Relaxed structures: ScInGa2O6

Films of ScInGa2O6 with (10-10) faces were cut to different thicknesses. Each has the bulk's composition, and bare surfaces. The in-plane lattice was held at the bulk's, and all atoms relaxed.

The (10-10) surface of ScInGa2O6 (P-3m1), 5.7 Å film, relaxed in PBEsol (VASP):
20
Lattice="3.3114 0 0 0 11.8825 0 0 0 17.7797" pbc="T T F"
O 0 4.579 6.409
O 0 1.043 6.668
Ga 0 2.809 7.009
O 1.656 9.347 7.182
In 1.656 5.468 7.486
Sc 1.656 11.786 7.552
O 1.656 3.155 7.938
Ga 0 8.912 7.912
O 0 6.845 8.019
O 0 10.957 8.462
O 1.656 0.925 9.317
O 1.656 5.037 9.76
O 0 8.727 9.842
Ga 1.656 2.97 9.868
Sc 0 0.097 10.227
In 0 6.414 10.294
O 0 2.536 10.597
Ga 1.656 9.073 10.77
O 1.656 10.84 11.111
O 1.656 7.304 11.371

The (10-10) surface of ScInGa2O6 (P-3m1), 8.6 Å film, relaxed in PBEsol (VASP):
30
Lattice="3.3114 0 0 0 11.8825 0 0 0 20.6474" pbc="T T F"
O 0 4.626 6.328
O 0 1.008 6.593
Ga 0 2.808 6.82
In 1.656 5.57 7.368
O 1.656 9.314 7.365
Sc 1.656 11.822 7.574
O 1.656 3.028 7.731
O 0 6.86 8.075
Ga 0 8.899 8.102
O 0 11.01 8.46
O 1.656 1.013 9.429
O 1.656 4.904 9.454
Ga 1.656 2.929 9.65
O 0 8.838 10.069
Sc 0 0 10.324
In 0 5.941 10.324
O 0 3.044 10.579
Ga 1.656 8.954 10.997
O 1.656 6.978 11.193
O 1.656 10.869 11.218
O 0 0.873 12.188
Ga 0 2.983 12.545
O 0 5.023 12.573
O 1.656 8.855 12.916
Sc 1.656 0.061 13.074
O 1.656 2.568 13.282
In 1.656 6.313 13.279
Ga 0 9.074 13.827
O 0 10.874 14.054
O 0 7.256 14.319

The (10-10) surface of ScInGa2O6 (P-3m1), 11.5 Å film, relaxed in PBEsol (VASP):
40
Lattice="3.3114 0 0 0 11.8825 0 0 0 23.5152" pbc="T T F"
O 0 4.641 6.301
O 0 0.997 6.621
Ga 0 2.805 6.781
In 1.656 5.563 7.364
O 1.656 9.369 7.395
Sc 1.656 11.772 7.601
O 1.656 3.09 7.677
O 0 6.887 8.064
Ga 0 8.96 8.157
O 0 11.013 8.553
O 1.656 1.043 9.354
O 1.656 4.943 9.477
Ga 1.656 2.992 9.57
O 0 8.744 10.111
Sc 0 0.203 10.338
In 0 6.149 10.283
O 0 2.765 10.481
Ga 1.656 8.984 11.074
O 1.656 10.915 11.153
O 1.656 7.027 11.338
O 0 4.856 12.178
O 0 0.967 12.362
Ga 0 2.898 12.441
O 1.656 9.117 13.034
In 1.656 5.733 13.232
Sc 1.656 11.68 13.177
O 1.656 3.138 13.404
Ga 0 8.89 13.945
O 0 6.94 14.038
O 0 10.839 14.161
O 1.656 0.87 14.963
Ga 1.656 2.922 15.358
O 1.656 4.996 15.451
O 0 8.792 15.838
Sc 0 0.11 15.914
O 0 2.514 16.12
In 0 6.319 16.151
Ga 1.656 9.077 16.734
O 1.656 10.885 16.894
O 1.656 7.242 17.214
